Computed properties of Cd6STe5 (P-3m1)

Cd6STe5 was modelled from Pb6STe5 (P-3m1; itself made from PbTe by substitution) by replacing Pb by Cd.

The geometry is from r2SCAN (our DFT code, 500 eV cutoff) under symmetry constraints. Values from PBEsol (our DFT code) and the machine-learned potential MACE-MPA-0 follow a separate relaxation.

Computing times, on virtual CPUs of a shared AMD EPYC server
Method | k-points | One run
r2SCAN (our DFT code) | 9×9×2 | 91 s on 1 CPU
PBEsol (our DFT code) | 9×9×2 | 54 s on 1 CPU
MN15-L (VASP) | 9×9×2 | not given
r2SCAN+rVV10+SOC (our DFT code) | 9×9×2 | 51 s on 4 CPUs
HSE06 (VASP) | 5×5×1 | not given
HISS+SOC (our DFT code) | 5×5×1 | 4.4 min on 8 CPUs
MACE-MPA-0 | n/a | under 1 s on 1 CPU
One run is the wall time to compute the 12-atom cell from scratch, at fixed geometry with those k-points, plus any analysis of its bands, orbitals and charges, which differs between methods.

A machine-learned potential finds that this structure, once disturbed, distorts and gains at least 74 meV per atom. The formation energy's elemental references include the S8 molecule. The density of states is a broadened average over interpolated bands, and can be 20% or more from the value at the Fermi level itself.

data_Cd6STe5
_symmetry_space_group_name_H-M 'P-3m1'
_symmetry_Int_Tables_number 164
_cell_length_a 4.219
_cell_length_b 4.219
_cell_length_c 20.826
_cell_angle_alpha 90
_cell_angle_beta 90
_cell_angle_gamma 120
loop_
_atom_site_label
_atom_site_fract_x
_atom_site_fract_y
_atom_site_fract_z
S1 0 0 0.5
Te1 0.3333 0.6667 0.1719
Te2 0 0 0
Te3 0.6667 0.3333 0.3438
Cd1 0.6667 0.3333 0.0863
Cd2 0 0 0.2589
Cd3 0.3333 0.6667 0.43

Method | Formation energy (eV/atom) | Volume per atom (Å³) | Bulk modulus (GPa) | Density of states within 0.4 eV of E_F (states/eV per atom)
r2SCAN | −0.429 | 26.75 | n/a | 0.32
PBEsol | −0.286 | 25.70 | 60 | 0.38
MACE-MPA-0 | −0.325 | 27.60 | 45 | n/a

It has no band gap in r2SCAN, and the states at the Fermi level are mainly Te p. With 11×11×3 k-points in place of 9×9×2, r2SCAN gives a density of states within 0.4 eV of E_F of 0.35 states/eV per atom.

At 0 K, r2SCAN finds it unstable, with imaginary vibration at the zone centre (down to 63i cm⁻¹).